Crystal record: Th2SnPbS6 (P-1)

This crystal was built from ThSnTe3 (P21/m) by replacing Te by S, then making a 2 + 2 superlattice of Sn and Pb (010) planes (on the ordered crystal's own axes).

HSE06: hybrid DFT (VASP), gave the structure
r2SCAN: meta-GGA DFT (VASP), relaxed for itself

Computing times, on virtual CPUs of a shared Intel Xeon server
Method | k-points | One run
HSE06 (VASP) | 2×2×2 | 22 min on 16 CPUs
r2SCAN (VASP) | 3×3×3 | 7.3 min on 8 CPUs
TASK (VASP) | 3×3×3 | 37 min on 4 CPUs
One run is the wall time to compute the 20-atom cell from scratch, at fixed geometry with those k-points, plus any analysis of its bands, orbitals and charges, which differs between methods. Semilocal runs correct the energies, forces and stresses of HSE06 (VASP) for a coarse k-mesh, and a single run's time leaves them out.

Spin-orbit coupling is left out of the properties listed below, though the crystal holds Pb and Th. The formation energy's elemental references include the S8 molecule. The HSE06 k-mesh is coarse, which can put its gap about 0.05 eV off.

The crystal is triclinic (P-1). Its primitive cell in extended XYZ format, in Å:
20
Lattice="-3.0991 7.4825 0.0017 -0.0003 0.0018 7.9915 8.5553 -0.1044 -0.0003" pbc="T T T"
Pb 0.844 4.059 3.019
Pb 4.611 3.321 4.974
Sn 0.91 4.232 6.993
Sn 4.546 3.148 1
S 4.78 1.125 2.97
S 4.772 1.149 7.018
S 0.684 6.231 0.974
S 0.676 6.255 5.023
S 7.955 1.156 2.999
S 7.944 1.141 6.988
S -2.488 6.239 1.005
S -2.499 6.224 4.994
S 3.355 5.131 3.003
S 3.342 5.111 6.991
S 2.114 2.269 1.001
S 2.101 2.249 4.99
Th 2.028 0.103 2.996
Th 2.012 0.122 6.994
Th 3.444 7.258 0.999
Th 3.428 7.276 4.996

At 0 K, the machine-learned potential MACE-MPA-0+D3(BJ) finds no imaginary vibration at the zone centre.

Property | Method and value
Band gap (eV) | HSE06 gives 1.76, r2SCAN gives 1.41
Formation energy (eV/atom) | HSE06 gives −1.477, r2SCAN gives −1.571
Volume per atom (Å³) | HSE06 gives 25.45, r2SCAN gives 25.71

In HSE06 the gap is direct in this ordered cell; the valence edge is mainly S p; the conduction edge is mainly Th d. PBEsol in the program VASP disagrees on the band gap, giving 0.91 eV.